Monoclinic TaSi4GeC4 from first principles

TaSi4GeC4 was derived from SnSi4Ge5 (Imm2; itself made from SiGe by substitution) by replacing 80% of the Ge by C in an ordered pattern, then replacing Sn by Ta.

The geometry is from r2SCAN (500 eV cutoff) under symmetry constraints. Values from the hybrid HSE06 and PBEsol follow a separate relaxation.

Computing times, on virtual CPUs of a shared AMD EPYC server
Method | k-points | One run
r2SCAN | 10×7×10 | 3.4 min on 1 CPU
PBEsol | 10×7×10 | 2 min on 1 CPU
r2SCAN+SOC | 10×7×10 | 3.9 min on 2 CPUs
HSE06 | 10×7×10 | 2.4 min on 8 CPUs
One run is the wall time to compute the 10-atom cell from scratch, at fixed geometry with those k-points, plus any analysis of its bands, orbitals and charges, which differs between methods.

The formation energy's elemental references include diamond-cubic C. HSE06 tends to make a metal's bands too wide and its moments too large, so a GGA is often nearer to measurement. The density of states is a broadened average over interpolated bands, and can be 20% or more from the value at the Fermi level itself.

The crystal is monoclinic (Cm). Its primitive cell in JSON:
{"lattice_angstrom": [[-3.1385, 0.0, 0.0], [0.0, -0.0639, -4.8364], [1.5693, -8.3525, -2.5306]], "species": ["Si", "Si", "Si", "Si", "C", "C", "C", "C", "Ge", "Ta"], "fractional": [[0.6012, 0.4226, 0.2024], [0.1837, 0.8366, 0.3673], [0.7933, 0.0988, 0.5865], [0.4215, 0.6128, 0.843], [0.511, 0.2909, 0.0221], [0.1037, 0.6466, 0.2074], [0.6889, 0.0555, 0.3778], [0.8958, 0.8355, 0.7915], [0.3043, 0.4509, 0.6085], [0.9967, 0.9999, 0.9935]]}

Formation energy (eV/atom): r2SCAN gives 0.078, HSE06 gives 0.136, PBEsol gives 0.118
Volume per atom (Å³): r2SCAN gives 12.63, HSE06 gives 12.55, PBEsol gives 12.54
Bulk modulus (GPa): PBEsol gives 177
Density of states at E_F (states/eV per atom): r2SCAN gives 0.27, HSE06 gives 0.19, PBEsol gives 0.26

It has no band gap in r2SCAN. It has none in HSE06 either.

At 0 K, r2SCAN finds no imaginary vibration at the zone centre. In r2SCAN it is unstable against its elements.